TaCrVN3 (P-6)

TaCrVN3 was modelled from TaNbVN3 (P-6; itself made from TaN by substitution) by replacing Nb by Cr.

How was it computed?
We optimised the atoms and lattice with plane-wave PBEsol in Quantum ESPRESSO, keeping the symmetry. For comparison we relaxed it with the machine-learned potential PET-OMat-S.

Computing times, on virtual CPUs of a shared server
Method | k-points | One run
PBEsol (Quantum ESPRESSO) | 8×8×12 | 1.8 min on 4 CPUs
PET-OMat-S | n/a | under 1 s on 1 CPU
One run is the wall time to compute the 6-atom cell from scratch, at fixed geometry with those k-points, plus any analysis of its bands, orbitals and charges, which differs between methods.

The density of states is a broadened average over interpolated bands, and can be 20% or more from the value at the Fermi level itself. Bulk TaCrVN3 was computed with parallel spins. At its relaxed geometry under PBEsol, one antiparallel start ends about 40 meV per magnetic atom higher, and no other order was tried.

What does the calculation predict?
Property | PBEsol | PET-OMat-S
Formation energy (eV/atom) | −0.957 | −0.785
Spin moment per atom (μB) | 0.19 | n/a
Volume per atom (Å³) | 9.80 | 10.06
Bulk modulus (GPa) | n/a | 269
Density of states at E_F (states/eV per atom) | 0.54 | n/a

It has no band gap in PBEsol, and the states at the Fermi level are mainly Cr d and V d.

What is known of its stability?
At 0 K, PET-OMat-S finds no imaginary vibration in a supercell of 48 atoms.

Where are the atoms?
The crystal is hexagonal (P-6). Its primitive cell in JSON:
{"lattice_angstrom": [[4.9387, 0.0, 0.0], [-2.4693, 4.277, 0.0], [0.0, 0.0, 2.7833]], "species": ["N", "N", "N", "V", "Cr", "Ta"], "fractional": [[0.3857, 0.012, 0.0], [0.6263, 0.6143, 0.0], [0.988, 0.3737, 0.0], [0.0, 0.0, 0.0], [0.6667, 0.3333, 0.5], [0.3333, 0.6667, 0.5]]}